Relaxed structures: Ni2CuAl

In Ni2CuAl, every Ni atom was replaced by Rh, Pd or Pt. Each began in the structure of Ni2CuAl, and the atoms and the lattice relaxed within its symmetry.

Ni2CuAl (P4/mmm), relaxed in TM (VASP):
{"group": "P4/mmm", "cell": {"a": 3.648, "c": 3.338}, "sites": [["Al", "1c", 0.5, 0.5, 0], ["Cu", "1a", 0, 0, 0], ["Ni", "2e", 0, 0.5, 0.5]]}

Ni2CuAl (P4/mmm), relaxed in r2SCAN+rVV10 (our DFT code):
{"group": "P4/mmm", "cell": {"a": 3.654, "c": 3.328}, "sites": [["Al", "1c", 0.5, 0.5, 0], ["Cu", "1a", 0, 0, 0], ["Ni", "2e", 0, 0.5, 0.5]]}

Rh2CuAl (P4/mmm), relaxed in TM (VASP):
{"group": "P4/mmm", "cell": {"a": 4.176, "c": 2.957}, "sites": [["Al", "1c", 0.5, 0.5, 0], ["Cu", "1a", 0, 0, 0], ["Rh", "2e", 0, 0.5, 0.5]]}

Rh2CuAl (P4/mmm), relaxed in r2SCAN+rVV10 (our DFT code):
{"group": "P4/mmm", "cell": {"a": 4.166, "c": 2.953}, "sites": [["Al", "1c", 0.5, 0.5, 0], ["Cu", "1a", 0, 0, 0], ["Rh", "2e", 0, 0.5, 0.5]]}

Pd2CuAl (P4/mmm), relaxed in r2SCAN (our DFT code):
{"group": "P4/mmm", "cell": {"a": 3.981, "c": 3.427}, "sites": [["Al", "1c", 0.5, 0.5, 0], ["Cu", "1a", 0, 0, 0], ["Pd", "2e", 0, 0.5, 0.5]]}

Pd2CuAl (P4/mmm), relaxed in TM (VASP):
{"group": "P4/mmm", "cell": {"a": 3.959, "c": 3.431}, "sites": [["Al", "1c", 0.5, 0.5, 0], ["Cu", "1a", 0, 0, 0], ["Pd", "2e", 0, 0.5, 0.5]]}

Rh2CuAl (P4/mmm), held on the lattice of Ni2CuAl, relaxed in r2SCAN (our DFT code):
{"group": "P4/mmm", "cell": {"a": 3.665, "c": 3.335}, "sites": [["Al", "1c", 0.5, 0.5, 0], ["Cu", "1a", 0, 0, 0], ["Rh", "2e", 0, 0.5, 0.5]]}

Rh2CuAl (P4/mmm), held on the lattice of Ni2CuAl, relaxed in PBEsol (our DFT code):
{"group": "P4/mmm", "cell": {"a": 3.645, "c": 3.355}, "sites": [["Al", "1c", 0.5, 0.5, 0], ["Cu", "1a", 0, 0, 0], ["Rh", "2e", 0, 0.5, 0.5]]}

Rh2CuAl (P4/mmm), held on the lattice of Ni2CuAl, relaxed in LDA (GPAW):
{"group": "P4/mmm", "cell": {"a": 3.605, "c": 3.322}, "sites": [["Al", "1c", 0.5, 0.5, 0], ["Cu", "1a", 0, 0, 0], ["Rh", "2e", 0, 0.5, 0.5]]}

Rh2CuAl (P4/mmm), held on the lattice of Ni2CuAl, relaxed in TM (VASP):
{"group": "P4/mmm", "cell": {"a": 3.648, "c": 3.338}, "sites": [["Al", "1c", 0.5, 0.5, 0], ["Cu", "1a", 0, 0, 0], ["Rh", "2e", 0, 0.5, 0.5]]}

Rh2CuAl (P4/mmm), held on the lattice of Ni2CuAl, relaxed in r2SCAN+rVV10 (our DFT code):
{"group": "P4/mmm", "cell": {"a": 3.654, "c": 3.328}, "sites": [["Al", "1c", 0.5, 0.5, 0], ["Cu", "1a", 0, 0, 0], ["Rh", "2e", 0, 0.5, 0.5]]}
